Relaxed structures: MoN

A uniaxial stress strained MoN along [11-20]. Positive strain is tensile. The atoms and the rest of the lattice relaxed, so that the only stress is the imposed one.

MoN (P63/mmc), -0.8% uniaxial strain along [11-20], relaxed in PBEsol (VASP):
{"group": "Cmcm", "cell": {"a": 2.811, "b": 4.919, "c": 11.322}, "sites": [["Mo", "4a", 0, 0, 0], ["Mo", "4c", 0, 0.0007, 0.75], ["N", "8f", 0, 0.3322, 0.129]]}

MoN (P63/mmc), +0.8% uniaxial strain along [11-20], relaxed in PBEsol (VASP):
{"group": "Cmcm", "cell": {"a": 2.856, "b": 4.898, "c": 11.285}, "sites": [["Mo", "4a", 0, 0, 0], ["Mo", "4c", 0, 0.0007, 0.75], ["N", "8f", 0, 0.3344, 0.629]]}

MoN (P63/mmc), +1.6% uniaxial strain along [11-20], relaxed in PBEsol (VASP):
{"group": "Cmcm", "cell": {"a": 2.879, "b": 4.888, "c": 11.266}, "sites": [["Mo", "4a", 0, 0, 0], ["Mo", "4c", 0, 0.0013, 0.75], ["N", "8f", 0, 0.3355, 0.629]]}

MoN (P63/mmc), +1.6% uniaxial strain along [11-20], other dimensions held, relaxed in PBEsol (VASP):
{"group": "Cmcm", "cell": {"a": 2.879, "b": 4.908, "c": 11.304}, "sites": [["Mo", "4a", 0, 0, 0], ["Mo", "4c", 0, 0.0011, 0.75], ["N", "8f", 0, 0.335, 0.629]]}
